Relaxed structures from a DFT study of C on O's site in Y3Al5O12 (Ia-3d)

They can include metastable forms and reference structures, such as a clean host or a free molecule. Learned potentials proposed many of the starting structures, and made any amorphous part.

A periodic cell (Al20CO47Y12, charge -2), relaxed in r2SCAN:
80
Lattice="6.0052 6.0052 -6.0052 6.0052 6.0052 6.0052 6.0052 -6.0052 -6.0052" pbc="T T T"
O 11.644 0.613 -10.22
Al 10.511 0.01 -9.001
O 13.225 2.412 -8.66
O 9.358 1.219 -8.441
Al 12.015 3.032 -7.529
O 8.422 3.349 -7.213
O 7.762 -0.366 -6.636
O 11.307 1.808 -6.522
O 6.615 -4.223 -6.379
O 12.636 4.212 -6.379
Al 8.96 -1.518 -6.043
Al 11.99 0.033 -5.995
Y 9.042 1.484 -5.991
Al 9.012 4.488 -6
Y 15.019 4.507 -6.026
Al 6.017 5.99 -5.995
Al 12.021 5.991 -5.995
O 6.594 1.788 -5.641
O 10.17 -0.412 -5.48
O 7.811 5.632 -5.382
O 13.808 6.384 -5.41
O 8.388 -2.643 -4.809
O 14.509 2.701 -4.79
O 9.598 3.365 -4.784
Y 6.011 -3.002 -4.518
Y 12.021 2.89 -4.502
Al 6.003 2.991 -4.499
O 6.392 -0.59 -4.229
C 12.367 0.699 -4.236
O 11.643 5.47 -4.215
O 8.638 1.22 -3.619
O 15.388 4.801 -3.584
O 9.372 7.231 -3.611
O 4.804 2.384 -3.366
O 7.22 3.602 -3.376
O 13.221 8.416 -3.375
Al 3.006 -3.001 -3
Al 9.009 -2.995 -3.001
Y 4.509 -0.013 -3.001
Al 7.533 -0.005 -3.006
Y 10.608 0.05 -3.027
Al 3.008 2.991 -3
Al 9.011 3.008 -3.002
Y 7.506 6.011 -2.995
Al 10.501 6.018 -3.002
Y 13.503 5.992 -3.011
O 4.809 -2.38 -2.668
O 10.737 2.469 -2.568
O 13.241 3.612 -2.619
O 8.622 -1.239 -2.397
O 9.37 4.799 -2.411
O 2.71 1.192 -2.33
O 6.389 0.588 -1.786
O 5.636 5.385 -1.8
O 11.626 6.611 -1.781
Y 6.011 2.993 -1.506
Al 12.014 3 -1.51
Y 12.009 9.027 -1.5
O 8.391 2.629 -1.218
O 3.604 3.363 -1.224
O 9.603 8.624 -1.21
O 7.827 6.375 -0.734
O 4.237 -0.401 -0.59
O 10.244 0.375 -0.576
O 11.416 4.22 -0.364
Y 3.02 1.489 -0.008
Al 9.02 1.507 -0.011
Y 8.964 4.516 0.017
Al 11.997 6.01 -0.006
Al 8.96 7.499 0.023
O 6.642 4.167 0.309
O 5.396 1.791 0.361
O 11.396 10.218 0.402
O 10.202 6.368 0.611
O 9.613 2.637 1.207
Al 6.008 3.024 1.492
O 8.674 4.768 2.442
O 4.784 3.58 2.631
Al 7.504 6.016 3.025
O 6.43 5.33 4.31

A periodic cell (Al20CO47Y12), relaxed in r2SCAN:
80
Lattice="6.0052 6.0052 -6.0052 6.0052 6.0052 6.0052 6.0052 -6.0052 -6.0052" pbc="T T T"
O 11.624 0.58 -10.247
Al 10.48 -0.056 -9.058
Al 9.032 2.982 -9.017
O 13.245 2.429 -8.661
O 9.363 1.173 -8.461
Al 12.038 3.034 -7.529
O 8.416 3.35 -7.227
O 7.817 -0.358 -6.597
O 11.325 1.844 -6.47
O 6.609 -4.224 -6.382
O 12.681 4.227 -6.375
Al 12.055 0.073 -6.061
Y 15.038 4.557 -6.055
Al 9.039 -1.474 -5.973
Al 6.006 -0.003 -6.004
Y 9.018 1.503 -6.02
Al 9.007 4.503 -6.024
O 6.592 1.787 -5.634
O 10.276 -0.342 -5.368
O 7.805 5.643 -5.422
O 13.813 6.39 -5.406
O 8.427 -2.618 -4.782
O 9.562 3.379 -4.789
O 13.981 2.088 -4.676
Y 6.018 -3.001 -4.521
Al 5.967 2.996 -4.515
Y 11.86 3.1 -4.518
C 12.74 0.932 -4.306
O 6.403 -0.598 -4.221
O 11.639 5.464 -4.213
O 15.336 4.697 -3.677
O 8.659 1.228 -3.622
O 9.375 7.239 -3.577
O 4.713 2.401 -3.42
O 7.181 3.595 -3.378
O 13.235 8.401 -3.378
Y 10.615 0.107 -3.052
Al 9.015 -2.979 -2.994
Y 4.539 -0.023 -3
Al 7.547 0.01 -3.011
Al 8.972 3.011 -2.995
Y 7.499 5.99 -3.036
Al 10.498 6.019 -2.984
Y 13.503 5.993 -2.999
Al 2.954 2.947 -2.897
O 4.821 -2.396 -2.663
O 10.73 2.441 -2.591
O 13.218 3.616 -2.63
O 8.701 -1.182 -2.403
O 9.374 4.783 -2.428
O 2.746 1.186 -2.228
O 6.397 0.609 -1.798
O 5.602 5.387 -1.82
O 11.64 6.612 -1.776
Y 5.984 3.03 -1.506
Al 12.004 2.994 -1.508
Y 12.029 9.006 -1.502
O 8.367 2.644 -1.213
O 3.616 3.402 -1.19
O 9.553 8.651 -1.111
O 7.812 6.314 -0.799
O 4.265 -0.411 -0.582
O 10.22 0.378 -0.626
O 11.421 4.221 -0.369
Al 0.012 0.003 -0.012
Al 6.03 0.018 -0.005
Y 3.05 1.502 0.047
Al 9.009 1.52 -0.017
Y 8.982 4.494 0.016
Al 8.938 7.409 -0.029
O 5.406 1.799 0.356
O 6.606 4.219 0.359
O 11.4 10.232 0.358
O 10.201 6.348 0.598
O 9.627 2.634 1.197
Al 6.015 3.009 1.502
O 8.704 4.756 2.46
O 4.802 3.584 2.657
Al 7.613 6 3.103
O 6.39 5.367 4.222

A periodic cell (Al20CO47Y12, charge +2), relaxed in r2SCAN:
80
Lattice="6.0052 6.0052 -6.0052 6.0052 6.0052 6.0052 6.0052 -6.0052 -6.0052" pbc="T T T"
O 11.648 0.587 -10.276
Al 10.492 0.009 -9.091
Al 9.085 2.953 -8.962
O 13.245 2.303 -8.581
O 9.42 1.194 -8.353
Al 12.061 3.039 -7.497
O 8.41 3.372 -7.192
O 7.725 -0.345 -6.622
O 6.628 -4.227 -6.394
O 12.642 4.279 -6.392
Al 11.552 0.2 -6.251
O 11.32 1.934 -6.319
Al 8.889 -1.511 -6.021
Al 9.033 4.533 -6.022
Y 15.005 4.511 -6.009
Y 8.84 1.566 -5.92
O 6.577 1.805 -5.609
O 7.787 5.646 -5.453
O 10.068 -0.333 -5.428
O 13.81 6.387 -5.395
O 8.371 -2.652 -4.781
O 14.332 2.655 -4.758
O 9.585 3.446 -4.743
Y 6.028 -3.026 -4.494
Al 5.98 3.042 -4.503
Y 11.945 3.245 -4.497
O 6.396 -0.606 -4.214
O 11.64 5.471 -4.215
O 8.636 1.236 -3.581
O 15.369 4.796 -3.64
O 9.369 7.208 -3.648
O 4.783 2.441 -3.354
O 7.209 3.628 -3.37
O 13.253 8.385 -3.318
Y 7.521 5.956 -3.157
Y 10.466 -0.054 -3.012
Y 4.558 0.002 -2.978
Al 7.508 0.009 -2.995
Al 9.005 3.014 -2.978
Al 14.981 3.016 -3.006
Al 10.5 6.037 -2.976
Y 13.522 6.038 -2.966
Al 8.995 8.968 -2.99
O 10.848 2.343 -2.696
O 4.864 -2.428 -2.629
O 13.202 3.656 -2.629
O 2.617 1.197 -2.467
O 8.64 -1.226 -2.41
O 9.37 4.823 -2.346
O 6.402 0.661 -1.785
O 5.634 5.431 -1.832
O 11.62 6.637 -1.768
Y 6.004 3.022 -1.516
Al 12.017 2.978 -1.511
Y 11.996 8.99 -1.489
O 8.414 2.667 -1.194
O 3.574 3.397 -1.221
O 9.563 8.581 -1.181
O 10.221 0.362 -0.669
O 4.248 -0.328 -0.595
O 11.407 4.193 -0.365
O 7.715 6.299 -0.164
Al 12.01 0.015 -0.073
Al 6.039 0.069 -0.012
Y 2.996 1.518 -0.035
Al 9.02 1.489 -0.014
Al 11.992 6.006 0.01
Y 9.141 4.456 0.057
Al 9.023 7.517 0.118
O 5.459 1.873 0.349
O 11.412 10.241 0.326
O 6.764 4.32 0.617
O 10.247 6.378 0.644
C 6.857 5.785 1.036
O 9.661 2.568 1.225
Al 6.033 2.978 1.575
O 8.837 4.683 2.477
O 4.775 3.588 2.647
Al 7.633 5.866 2.922
O 6.376 5.438 4.087

A periodic cell (Al20CO47Y12, charge +4), relaxed in r2SCAN:
80
Lattice="6.0052 6.0052 -6.0052 6.0052 6.0052 6.0052 6.0052 -6.0052 -6.0052" pbc="T T T"
O 11.62 0.622 -10.2
Al 10.493 -0.024 -9.017
Al 9.069 2.857 -9.014
Al 14.973 3.012 -8.983
O 13.199 2.41 -8.634
O 9.423 1.223 -8.308
Al 12.008 3.084 -7.524
O 8.425 3.933 -7.524
O 7.815 -0.342 -6.585
O 6.589 -4.229 -6.35
O 12.634 4.291 -6.403
O 11.44 1.886 -6.31
Al 11.913 0.173 -6.229
Al 9.031 -1.482 -6.004
Al 6.037 0.014 -5.997
Y 14.987 4.535 -5.965
Al 9.107 4.592 -5.972
Al 17.891 6.049 -5.956
Y 8.979 1.495 -5.949
O 6.652 1.842 -5.656
O 7.785 5.67 -5.545
O 10.286 -0.311 -5.431
O 13.771 6.43 -5.342
O 8.413 -2.58 -4.77
O 9.583 3.374 -4.848
O 14.32 2.578 -4.727
Y 6.048 -2.973 -4.524
Al 5.998 3.026 -4.499
Y 12.003 3.222 -4.494
O 6.39 -0.583 -4.227
O 11.657 5.451 -4.202
O 8.648 1.214 -3.645
O 15.351 4.788 -3.589
O 9.366 7.23 -3.606
O 4.781 2.392 -3.361
O 7.218 3.632 -3.386
O 13.251 8.374 -3.238
Y 7.512 6.001 -3.082
Al 7.529 0.006 -3.013
Y 10.471 -0.03 -2.994
Y 4.593 0.089 -3.005
Al 8.991 2.977 -3.044
Al 14.985 2.99 -2.978
Al 10.511 6.035 -2.999
Y 13.511 5.983 -2.918
O 4.749 -2.348 -2.673
O 10.846 2.328 -2.726
O 13.233 3.605 -2.612
O 9.407 4.765 -2.478
O 8.661 -1.194 -2.389
O 2.666 1.08 -2.246
O 6.401 0.661 -1.819
O 5.647 5.38 -1.806
O 11.602 6.617 -1.749
Al 12.026 2.937 -1.525
Y 5.998 3.006 -1.539
Y 11.832 8.977 -1.438
O 8.399 2.663 -1.244
O 3.625 3.386 -1.212
O 9.553 8.629 -1.173
O 4.301 -0.303 -0.565
O 10.153 0.418 -0.562
O 7.769 6.317 -0.592
O 11.445 4.212 -0.418
Y 9.24 4.512 -0.242
Al 6.05 0.054 -0.01
Al 8.95 1.548 0.021
Y 3.044 1.577 0.061
Al 8.967 7.493 0.058
O 5.44 1.832 0.339
O 11.345 10.237 0.411
O 6.734 4.174 0.604
O 10.217 6.363 0.649
O 9.538 2.749 1.219
C 6.955 5.253 1.38
Al 5.989 2.811 1.635
O 7.988 5.061 2.131
O 4.776 3.568 2.634
Al 7.79 5.589 3.911
O 6.15 5.399 4.271

A periodic cell (Al20CO47Y12, charge -1, atomic moments summing to 0.7 μB), relaxed in r2SCAN:
80
Lattice="6.0052 6.0052 -6.0052 6.0052 6.0052 6.0052 6.0052 -6.0052 -6.0052" pbc="T T T"
O 11.647 0.608 -10.224
Al 10.509 -0.004 -9.018
Al 9.024 2.996 -9.011
O 13.242 2.415 -8.654
O 9.37 1.209 -8.436
Al 12.024 3.025 -7.529
O 8.425 3.356 -7.219
O 7.783 -0.368 -6.632
O 11.336 1.815 -6.481
O 6.618 -4.23 -6.386
O 12.639 4.22 -6.384
Al 8.985 -1.512 -6.031
Al 11.986 0.012 -6.03
Y 9.03 1.491 -6.004
Al 9.015 4.494 -6.005
Y 15.023 4.499 -6.012
Al 6.014 5.991 -5.991
Al 12.025 6 -6.005
O 6.607 1.784 -5.641
O 10.196 -0.394 -5.446
O 7.812 5.633 -5.389
O 13.81 6.377 -5.408
O 8.403 -2.639 -4.805
O 14.437 2.632 -4.789
O 9.604 3.373 -4.783
Y 6.019 -3.003 -4.52
Al 6.008 2.99 -4.503
Y 11.969 2.996 -4.51
O 6.404 -0.597 -4.228
C 12.414 0.702 -4.231
O 11.642 5.444 -4.216
O 8.655 1.219 -3.62
O 15.385 4.783 -3.61
O 9.382 7.23 -3.607
O 4.796 2.384 -3.378
O 7.221 3.601 -3.376
O 13.23 8.409 -3.376
Y 4.527 -0.014 -3.007
Al 7.541 -0.001 -3.009
Y 10.595 0.042 -3.028
Al 9.004 3.009 -2.996
Y 7.51 6.016 -2.999
Al 10.505 6.015 -2.998
Y 13.511 5.997 -3.008
O 4.816 -2.39 -2.667
O 10.743 2.461 -2.585
O 13.234 3.611 -2.634
O 8.664 -1.214 -2.403
O 9.366 4.804 -2.4
O 2.707 1.189 -2.333
O 6.397 0.593 -1.792
O 5.635 5.39 -1.806
O 11.638 6.607 -1.784
Y 6.01 2.989 -1.511
Al 12.018 2.995 -1.512
Y 12.015 9.011 -1.502
O 8.394 2.628 -1.217
O 3.608 3.369 -1.226
O 9.62 8.635 -1.215
O 7.809 6.381 -0.672
O 4.241 -0.397 -0.597
O 10.24 0.368 -0.596
O 11.424 4.215 -0.368
Y 3.028 1.494 -0.002
Al 9.02 1.501 -0.012
Y 8.979 4.506 0.015
Al 12.011 6.001 -0.007
Al 9.001 7.499 -0.002
O 6.632 4.174 0.312
O 5.403 1.783 0.362
O 11.398 10.215 0.395
O 10.218 6.362 0.602
O 9.619 2.631 1.203
Al 6.018 3.011 1.489
O 8.682 4.767 2.439
O 4.8 3.596 2.624
Al 3.017 3.015 2.996
Al 9.006 8.987 3.003
Al 7.539 5.979 3.086
O 6.408 5.327 4.296

A periodic cell (Al20CO47Y12, charge +1, atomic moments summing to 0.6 μB), relaxed in r2SCAN:
80
Lattice="6.0052 6.0052 -6.0052 6.0052 6.0052 6.0052 6.0052 -6.0052 -6.0052" pbc="T T T"
O 11.626 0.588 -10.251
Al 10.482 -0.038 -9.062
O 13.24 2.421 -8.655
O 9.364 1.184 -8.453
Al 12.037 3.038 -7.532
O 8.408 3.367 -7.228
O 7.817 -0.36 -6.603
O 6.618 -4.222 -6.385
O 11.334 1.856 -6.443
O 12.686 4.233 -6.376
Al 12.017 0.072 -6.105
Al 6.014 -5.992 -6.014
Al 9.037 -1.461 -5.951
Y 8.999 1.515 -6.025
Al 9.009 4.511 -6.025
Y 15.047 4.572 -6.038
O 6.592 1.79 -5.633
O 10.274 -0.318 -5.357
O 7.805 5.649 -5.428
O 13.813 6.393 -5.397
O 8.425 -2.61 -4.768
O 9.568 3.381 -4.791
O 13.921 1.993 -4.735
Y 6.014 -2.997 -4.523
Al 5.971 3.004 -4.512
Y 11.838 3.166 -4.542
C 12.922 0.918 -4.388
O 6.393 -0.597 -4.227
O 11.639 5.444 -4.22
O 15.339 4.706 -3.663
O 8.654 1.222 -3.62
O 9.378 7.233 -3.568
O 4.716 2.42 -3.406
O 7.191 3.593 -3.375
O 13.233 8.413 -3.374
Y 7.502 5.973 -3.054
Al 3.025 -3.011 -3.01
Al 9.001 -2.988 -2.991
Y 4.542 -0.013 -3.007
Al 7.524 0.017 -3.014
Y 10.534 0.016 -3.028
Al 8.983 2.996 -3.002
Al 10.504 6.012 -2.986
Y 13.503 6.012 -3.003
Al 3.005 2.995 -2.827
O 4.816 -2.386 -2.658
O 10.796 2.37 -2.655
O 13.233 3.586 -2.666
O 8.681 -1.179 -2.4
O 9.399 4.759 -2.434
O 2.754 1.219 -2.217
O 6.391 0.622 -1.797
O 5.597 5.395 -1.824
O 11.643 6.62 -1.783
Y 6.007 3.032 -1.494
Al 12.018 2.983 -1.521
Y 12.032 9.006 -1.499
O 8.393 2.64 -1.219
O 3.641 3.422 -1.155
O 9.554 8.67 -1.118
O 7.81 6.292 -0.806
O 4.267 -0.402 -0.579
O 10.214 0.378 -0.626
O 11.425 4.214 -0.394
Al 8.96 7.396 -0.091
Al 6.033 0.034 -0.011
Al 9.01 1.521 -0.006
Y 9.005 4.485 0.002
Al 12.015 6 -0.006
Y 3.062 1.51 0.07
O 5.42 1.808 0.37
O 6.601 4.26 0.383
O 11.402 10.239 0.358
O 10.206 6.354 0.579
O 9.624 2.641 1.203
Al 6.015 3.027 1.511
O 8.696 4.779 2.461
O 4.791 3.601 2.662
Al 7.638 6.006 3.165
O 6.369 5.399 4.21

A periodic cell (Al20CO47Y12, charge +3, atomic moments summing to 0.7 μB), relaxed in r2SCAN:
80
Lattice="6.0052 6.0052 -6.0052 6.0052 6.0052 6.0052 6.0052 -6.0052 -6.0052" pbc="T T T"
O 11.591 0.585 -10.308
Al 10.473 -0.023 -9.096
Al 9.028 2.965 -9
O 13.242 2.285 -8.59
O 9.367 1.172 -8.42
Al 12.027 2.948 -7.486
O 8.394 3.355 -7.228
O 7.796 -0.373 -6.602
O 6.607 -4.229 -6.394
O 12.653 4.183 -6.357
O 11.357 1.764 -6.308
Al 11.789 -0.066 -6.21
Al 8.981 -1.495 -5.957
Al 6.029 -0.043 -6.01
Y 8.927 1.515 -5.975
Al 9.004 4.507 -6.046
Y 15 4.541 -6.026
O 6.583 1.78 -5.648
O 7.774 5.641 -5.494
O 13.792 6.362 -5.392
O 10.22 -0.346 -5.344
O 8.381 -2.643 -4.77
O 9.546 3.422 -4.758
O 14.29 2.292 -4.696
Y 6.01 -3.019 -4.506
Al 5.984 3.013 -4.539
Y 11.797 3.22 -4.497
O 6.382 -0.633 -4.22
O 11.605 5.438 -4.2
O 15.347 4.72 -3.664
O 8.615 1.211 -3.601
O 9.363 7.206 -3.626
O 4.754 2.411 -3.415
O 7.204 3.599 -3.4
O 13.229 8.416 -3.407
Y 7.495 5.937 -3.26
Y 4.566 -0.056 -2.966
Al 7.488 -0.009 -3.008
Y 10.416 -0.045 -2.974
Al 8.959 2.99 -2.975
Al 10.479 6.021 -2.958
Y 13.491 6.007 -2.993
Al 8.985 8.981 -3.016
Al 3.024 3.013 -2.873
O 10.778 2.368 -2.659
O 13.215 3.574 -2.674
O 4.814 -2.448 -2.615
O 8.617 -1.23 -2.393
O 2.74 1.223 -2.267
O 9.293 4.86 -2.294
O 5.684 5.432 -1.9
O 6.388 0.609 -1.779
O 11.628 6.626 -1.772
Y 6.011 2.973 -1.537
Al 12.008 2.976 -1.515
Y 12.045 9.001 -1.537
O 8.372 2.639 -1.2
O 3.646 3.435 -1.176
O 9.614 8.656 -1.208
O 10.176 0.351 -0.655
O 4.254 -0.401 -0.593
O 11.406 4.189 -0.383
Al 11.985 0.027 -0.074
Al 6.013 0.021 -0.001
Y 3.055 1.512 0.019
Al 8.987 1.494 -0.003
Al 9.242 7.489 -0.043
Y 9.017 4.441 0.071
O 7.634 6.567 0.064
O 5.419 1.803 0.349
O 11.41 10.234 0.3
O 6.53 4.305 0.362
O 10.262 6.291 0.593
O 9.615 2.616 1.207
C 7.463 7.138 1.351
Al 5.987 3.024 1.49
O 8.687 4.762 2.432
O 4.765 3.602 2.634
Al 7.657 6.028 3.071
O 6.346 5.489 4.073

A periodic cell (Al20CO47Y12, charge +4), relaxed in r2SCAN:
80
Lattice="6.0052 6.0052 -6.0052 6.0052 6.0052 6.0052 6.0052 -6.0052 -6.0052" pbc="T T T"
O 11.667 0.6 -10.237
Al 10.51 0.024 -9.059
Al 9.113 2.945 -8.975
Al 14.947 3.007 -8.946
Al 9.074 -2.729 -8.82
O 13.233 2.341 -8.584
O 9.404 1.201 -8.371
Al 12.077 2.985 -7.435
O 8.405 3.37 -7.237
O 7.793 -0.328 -6.581
O 6.668 -4.226 -6.408
O 12.655 4.253 -6.328
Al 11.908 0.003 -6.194
O 11.516 1.79 -6.202
Al 8.992 4.55 -6.076
Al 6.018 0.017 -5.989
Y 8.951 1.545 -5.961
Y 15.03 4.587 -6.023
Al 8.98 -1.445 -5.915
O 6.59 1.803 -5.592
O 10.242 -0.301 -5.358
O 7.78 5.653 -5.447
O 13.797 6.419 -5.397
O 9.566 3.444 -4.8
O 8.376 -2.59 -4.721
O 14.113 2.132 -4.633
Y 6.025 -3.025 -4.474
Al 5.97 3.046 -4.508
Y 11.78 3.328 -4.473
O 6.339 -0.597 -4.195
O 11.611 5.543 -4.245
O 15.356 4.828 -3.673
O 8.61 1.248 -3.589
O 9.341 7.227 -3.579
O 4.712 2.49 -3.352
O 7.197 3.612 -3.367
O 13.228 8.507 -3.357
Y 7.512 5.941 -3.052
Y 4.539 -0.044 -2.992
Al 7.473 0.032 -3.004
Al 8.971 3.013 -3.005
Al 10.496 6.048 -2.976
Y 13.492 6.108 -2.995
Y 10.388 -0.011 -2.944
O 10.846 2.341 -2.671
O 13.229 3.709 -2.675
O 4.854 -2.441 -2.551
O 8.589 -1.176 -2.351
O 9.432 4.764 -2.412
O 6.36 0.661 -1.79
O 5.58 5.324 -1.814
O 11.628 6.65 -1.77
Y 6.005 2.965 -1.541
Al 12.056 2.995 -1.518
Y 11.992 8.982 -1.447
O 8.359 2.68 -1.181
O 3.593 3.406 -1.113
O 9.491 8.673 -1.099
O 4.202 -0.279 -0.645
O 10.224 0.383 -0.639
O 7.743 6.217 -0.641
O 11.45 4.212 -0.377
Al 8.957 7.366 -0.122
Al 12.032 0.031 -0.028
Al 6.026 0.086 -0.018
Al 9.009 1.523 0.002
Y 9.208 4.446 -0.045
Y 3.002 1.529 0.154
O 11.406 10.267 0.335
O 5.43 1.906 0.357
O 10.214 6.388 0.589
O 6.547 4.609 0.974
O 9.687 2.585 1.219
Al 5.904 3.013 1.601
C 7.901 7.19 2.289
O 8.877 4.681 2.364
Al 7.292 5.263 2.519
O 4.689 3.558 2.735
O 8.484 7.432 3.398
O 6.351 5.346 3.984

A periodic cell (Al20CO47Y12, charge +2), relaxed in r2SCAN:
80
Lattice="6.0052 6.0052 -6.0052 6.0052 6.0052 6.0052 6.0052 -6.0052 -6.0052" pbc="T T T"
O 11.628 0.645 -10.242
Al 10.53 -0.06 -9.029
Al 15 2.992 -8.983
Al 9.051 2.779 -8.94
O 13.196 2.42 -8.662
O 9.407 1.121 -8.363
Al 11.991 3.001 -7.515
O 8.438 3.384 -7.276
O 7.799 -0.382 -6.577
O 12.624 4.223 -6.404
O 11.446 1.781 -6.337
Al 9.034 -1.488 -5.976
Al 6.012 -0.003 -5.986
Y 9.008 1.488 -5.968
Al 9.002 4.511 -6.025
Y 14.999 4.487 -5.986
Al 12.027 5.995 -6.011
Al 17.928 5.919 -5.926
O 6.626 1.776 -5.642
O 10.277 -0.353 -5.361
O 7.789 5.673 -5.442
O 13.786 6.367 -5.37
O 8.387 -2.642 -4.789
O 9.59 3.367 -4.812
O 14.36 2.559 -4.749
Y 6.007 -2.987 -4.51
Al 6.016 2.964 -4.495
Y 11.992 3.103 -4.535
O 6.346 -0.632 -4.203
O 11.649 5.377 -4.207
O 8.63 1.178 -3.626
O 15.382 4.76 -3.624
O 9.387 7.217 -3.569
O 4.795 2.37 -3.378
O 7.233 3.592 -3.385
O 13.267 8.435 -3.351
Y 10.455 -0.084 -3.019
Y 4.456 0.031 -2.997
Al 7.484 -0.016 -3.003
Al 3.058 3.026 -2.964
Al 8.999 2.964 -3.037
Y 7.524 5.987 -3.039
Al 10.518 5.995 -2.991
Y 13.512 5.961 -2.973
O 4.726 -2.399 -2.663
O 10.818 2.341 -2.716
O 13.233 3.599 -2.632
O 8.643 -1.216 -2.397
O 9.408 4.746 -2.423
O 2.814 1.298 -2.169
O 6.343 0.598 -1.805
O 5.671 5.385 -1.831
O 11.653 6.581 -1.779
Al 11.944 3.066 -1.559
Y 6.029 2.97 -1.519
Y 11.999 8.992 -1.492
O 8.44 2.597 -1.244
O 3.684 3.431 -1.178
O 9.61 8.645 -1.197
O 12.638 1.68 -0.662
O 7.834 6.372 -0.724
O 4.251 -0.4 -0.589
O 10.195 0.369 -0.543
O 11.395 4.186 -0.36
Y 9 4.514 -0.121
Al 6.049 5.968 -0.086
Al 8.979 1.509 0.033
Al 9.012 7.486 0.002
Y 3.184 1.53 0.115
O 6.628 4.161 0.293
O 5.442 1.763 0.396
O 11.372 10.187 0.428
O 10.225 6.339 0.612
O 9.528 2.717 1.257
Al 6.05 3.007 1.498
C 6.979 6.287 1.863
O 8.036 5.562 1.975
O 4.797 3.592 2.614
Al 7.211 6.711 3.829
O 6.274 5.323 4.314

A periodic cell (Al20CO47Y12, charge +1, atomic moments summing to 0.6 μB), relaxed in r2SCAN:
80
Lattice="6.0052 6.0052 -6.0052 6.0052 6.0052 6.0052 6.0052 -6.0052 -6.0052" pbc="T T T"
O 11.604 0.592 -10.299
Al 9.024 -2.975 -8.981
Al 10.502 0.028 -9.041
Al 9.011 2.965 -9.008
O 13.216 2.282 -8.626
O 9.359 1.207 -8.409
Al 11.994 2.948 -7.528
O 8.379 3.349 -7.228
O 7.737 -0.385 -6.641
O 6.599 -4.241 -6.418
O 11.281 1.782 -6.415
O 12.613 4.18 -6.411
Al 11.737 -0.06 -6.111
Al 8.903 -1.541 -6.024
Y 8.924 1.5 -5.995
Al 9.009 4.481 -6.034
Y 15.005 4.503 -6.038
Al 12.01 5.973 -6.021
O 6.574 1.769 -5.655
O 7.773 5.621 -5.473
O 10.099 -0.405 -5.416
O 13.79 6.344 -5.417
O 8.353 -2.684 -4.799
O 9.58 3.39 -4.774
O 14.448 2.74 -4.73
Y 5.998 -3.031 -4.539
Al 5.985 2.998 -4.538
Y 11.982 3.062 -4.535
O 6.388 -0.63 -4.241
O 11.617 5.374 -4.217
O 9.362 7.174 -3.656
O 8.642 1.194 -3.612
O 15.396 4.805 -3.588
O 4.795 2.388 -3.392
O 7.215 3.59 -3.414
O 13.211 8.396 -3.404
Y 7.496 5.933 -3.233
Y 10.513 -0.054 -3.083
Y 4.553 -0.049 -2.998
Al 7.52 -0.034 -3.023
Al 8.995 2.979 -3.002
Al 10.485 5.986 -2.987
Y 13.505 5.985 -3.016
Al 8.979 8.943 -3.006
O 4.81 -2.442 -2.671
O 10.805 2.371 -2.688
O 13.218 3.6 -2.631
O 8.653 -1.257 -2.432
O 2.734 1.204 -2.332
O 9.296 4.836 -2.32
O 5.7 5.454 -1.852
O 6.397 0.575 -1.802
O 11.624 6.606 -1.802
Y 6.021 2.946 -1.538
Al 11.993 2.984 -1.523
Y 11.998 8.97 -1.533
O 8.393 2.626 -1.229
O 3.62 3.389 -1.21
O 9.542 8.544 -1.198
O 10.201 0.357 -0.675
O 4.234 -0.419 -0.622
O 11.366 4.187 -0.385
Al 11.972 0.001 -0.077
Y 3.033 1.487 -0.028
Al 8.993 1.473 -0.033
Al 11.983 5.975 -0.026
Y 8.959 4.465 0.073
O 7.575 6.489 0.209
Al 9.055 7.556 0.172
O 5.39 1.738 0.336
O 6.514 4.176 0.299
O 11.391 10.211 0.318
O 10.215 6.33 0.599
O 9.587 2.604 1.189
Al 5.974 2.961 1.469
C 6.753 6.556 1.472
O 8.707 4.733 2.441
O 4.758 3.551 2.617
Al 7.632 5.977 3.088
O 6.356 5.405 4.152

A periodic cell (Al20CO47Y12), relaxed in r2SCAN:
80
Lattice="6.0052 6.0052 -6.0052 6.0052 6.0052 6.0052 6.0052 -6.0052 -6.0052" pbc="T T T"
O 11.614 0.622 -10.268
Al 9.03 -2.958 -8.969
Al 10.519 0.055 -8.999
Al 9.017 2.997 -8.996
O 13.224 2.323 -8.619
O 9.363 1.239 -8.405
Al 12 2.982 -7.517
O 8.393 3.372 -7.212
O 7.745 -0.356 -6.629
O 6.607 -4.212 -6.398
O 11.267 1.81 -6.443
O 12.631 4.202 -6.396
Al 8.909 -1.521 -6.023
Al 11.79 -0.044 -6.038
Y 8.957 1.521 -5.984
Al 9.015 4.502 -6.013
Y 15.028 4.535 -6.043
Al 12.018 5.986 -5.996
O 6.584 1.797 -5.639
O 10.108 -0.399 -5.429
O 7.786 5.644 -5.436
O 13.805 6.372 -5.405
O 8.359 -2.662 -4.796
O 9.582 3.413 -4.758
O 14.491 2.794 -4.723
Y 6.004 -2.997 -4.522
Al 5.992 3.016 -4.515
Y 12.018 3.007 -4.519
C 12.587 0.661 -4.39
O 6.402 -0.595 -4.224
O 11.631 5.426 -4.196
O 8.663 1.221 -3.61
O 15.414 4.834 -3.552
O 9.367 7.206 -3.64
O 4.808 2.4 -3.368
O 7.223 3.615 -3.395
O 13.221 8.422 -3.386
Y 7.502 5.969 -3.197
Y 10.601 -0.002 -3.114
Y 4.55 -0.022 -2.983
Al 7.551 -0.009 -3.01
Al 9.011 3.007 -2.987
Al 10.494 6.018 -2.973
Y 13.514 6.005 -3.001
Al 8.992 8.978 -2.995
O 4.819 -2.405 -2.664
O 10.786 2.445 -2.642
O 13.241 3.635 -2.601
O 8.68 -1.232 -2.425
O 2.733 1.21 -2.329
O 9.297 4.877 -2.3
O 6.414 0.589 -1.787
O 5.719 5.477 -1.815
O 11.632 6.634 -1.783
Y 6.035 2.958 -1.523
Al 12.004 3.019 -1.509
Y 12.007 9.007 -1.512
O 8.398 2.651 -1.216
O 3.625 3.396 -1.198
O 9.543 8.569 -1.187
O 4.241 -0.399 -0.606
O 10.222 0.391 -0.642
O 11.386 4.221 -0.362
Al 11.981 0.022 -0.048
Y 3.038 1.5 -0.022
Al 9.009 1.506 -0.02
Al 11.988 6.007 -0.009
Y 8.932 4.511 0.097
O 7.572 6.52 0.22
Al 9.025 7.575 0.182
O 6.55 4.16 0.29
O 5.395 1.757 0.35
O 11.392 10.232 0.355
O 10.215 6.364 0.612
O 9.594 2.64 1.203
Al 5.988 2.983 1.482
O 8.708 4.763 2.453
O 4.773 3.564 2.628
Al 7.589 5.993 3.074
O 6.383 5.396 4.227
